Hexagonal HfMnPb from first principles

The starting structure is that of HfCoSn (P-62c), with Co replaced by Mn, and Sn replaced by Pb.

Method
VASP relaxed the atoms and the lattice in PBE, with PBE PAW potentials (Mn_pv, Hf_pv, Pb_d), a 520 eV cutoff, Gaussian smearing of 0.1 eV and 4×4×4 k-points along the computed cell's own vectors. The spins are collinear and spin–orbit coupling is left out, so no moment has an orbital part. An atom's moment is the part within a sphere round it, so the atoms' moments needn't add up to the cell's. In a test, such moments on V to Ni lay typically 0.2 to 0.4 μB from measured ordered moments. In a test, a search of spin orders like the one below ended with antiparallel spins for three in four known antiferromagnets, and with parallel ones for seven in eight ferromagnets.

Computing times, on virtual CPUs of a shared Intel Xeon server
Method | k-points | Work | Runs | Total CPU time
PBE (VASP) | 4×4×4 | 1 cell of 18 atoms, relaxed | 5 | 2.7 h
A total includes any relaxation, mostly from another method's geometry, and further runs for band edges, spin states, other properties or references, whose cells and meshes can differ.

The PBE formation energy is against the pure elements, each relaxed by the same method, and has no fitted corrections. In a test on known compounds, such values lay typically 0.05 eV per atom from measured enthalpies, and over 0.18 in one case of ten.

Structure
The crystal is hexagonal, P-62c (No. 190), with a = 7.585 Å, c = 7.075 Å. These and the sites are of the conventional cell, and the computed one has 18 atoms.

Element | Site | Position | Spin moment in PBE (μB)
Mn | 4f | 2/3, 1/3, 0.0542 | 2.69
Mn | 2b | 0, 0, 1/4 | 2.18
Hf | 6h | 0.0199, 0.3968, 1/4 | −0.32
Pb | 6g | 0, 0.7221, 0 | −0.04

Results
Net spin moment of the 18-atom cell: PBE gives 12.73 μB
Formation energy: PBE gives 0.193 eV/atom
Volume: PBE gives 19.58 Å³ per atom

In PBE the state given has parallel spins, and no gap or one of under 0.1 eV. Its spins started with sizes of 4 μB on Mn. The crystal was first relaxed from a start with parallel spins, and two other patterns of signs were then tried at that geometry. The first state is the one given. The nearest other had antiparallel spins that don't cancel, with a net moment of 5.91 μB for this cell, and lay 11 meV per atom of Mn above it. An order that wasn't tried may lie lower. The relaxation kept the symmetry of the atoms and their starting spins. Any distortions of under 0.02 Å were then averaged out.

As the formation energy is positive, the crystal is unstable against its elements in this method.